Relaxed structures: PbBrI

Sheets with different numbers of (0001) layers were taken from layered PbBrI, stacked as in the bulk. Each sheet stands free in vacuum, and its atoms and in-plane lattice relaxed.

PbBrI (R3m), relaxed in rev-vdW-DF2 (Quantum ESPRESSO):
{"group": "R3m", "cell": {"a": 4.502, "c": 20.143}, "sites": [["Br", "3a", 0, 0, 0.2473], ["I", "3a", 0, 0, 0.7577], ["Pb", "3a", 0, 0, 0.995]]}

PbBrI (R3m), relaxed in r2SCAN+rVV10 (VASP):
{"group": "R3m", "cell": {"a": 4.487, "c": 19.974}, "sites": [["Br", "3a", 0, 0, 0.7521], ["I", "3a", 0, 0, 0.2426], ["Pb", "3a", 0, 0, 0.0053]]}

PbBrI (R3m), relaxed in vdW-DF-cx (SIESTA):
{"group": "R3m", "cell": {"a": 4.466, "c": 19.985}, "sites": [["Br", "3a", 0, 0, 0.7548], ["I", "3a", 0, 0, 0.2404], ["Pb", "3a", 0, 0, 0.0048]]}

A sheet of PbBrI (R3m), 1 layer, relaxed in r2SCAN+rVV10 (VASP):
3
Lattice="4.4645 0 0 -2.2322 3.8663 0 0 0 16.5732" pbc="T T F"
Br 0 2.578 6.512
Pb 0 0 8.128
I 2.232 1.289 10.07

A sheet of PbBrI (R3m), 1 layer, relaxed in vdW-DF-cx (SIESTA):
3
Lattice="4.4368 0 0 -2.2184 3.8424 0 0 0 16.5732" pbc="T T F"
Br 0 2.562 6.458
Pb 0 0 8.134
I 2.218 1.281 10.118

A sheet of PbBrI (R3m), 2 layers, relaxed in r2SCAN+rVV10 (VASP):
6
Lattice="4.4717 0 0 -2.2358 3.8726 0 0 0 23.2623" pbc="T T F"
Br 0 2.582 6.496
Pb 0 0 8.108
I 2.236 1.291 10.044
Br 0 0 13.231
Pb 2.236 1.291 14.835
I 0 2.582 16.773

A sheet of PbBrI (R3m), 2 layers, relaxed in vdW-DF-cx (SIESTA):
6
Lattice="4.4511 0 0 -2.2256 3.8548 0 0 0 23.2623" pbc="T T F"
Br 0 2.57 6.464
Pb 0 0 8.132
I 2.226 1.285 10.105
Br 0 0 13.163
Pb 2.226 1.285 14.823
I 0 2.57 16.799

A sheet of PbBrI (R3m), 3 layers, relaxed in r2SCAN+rVV10 (VASP):
9
Lattice="4.4765 0 0 -2.2383 3.8768 0 0 0 29.9514" pbc="T T F"
Br 0 2.585 6.49
Pb 0 0 8.099
I 2.238 1.292 10.034
Br 0 0 13.217
Pb 2.238 1.292 14.818
I 0 2.585 16.751
Br 2.238 1.292 19.926
Pb 0 2.585 21.529
I 0 0 23.465

A sheet of PbBrI (R3m), 3 layers, relaxed in vdW-DF-cx (SIESTA):
9
Lattice="4.4548 0 0 -2.2274 3.858 0 0 0 29.9514" pbc="T T F"
Br 0 2.572 6.462
Pb 0 0 8.127
I 2.227 1.286 10.1
Br 0 0 13.165
Pb 2.227 1.286 14.824
I 0 2.572 16.795
Br 2.227 1.286 19.855
Pb 0 2.572 21.514
I 0 0 23.489
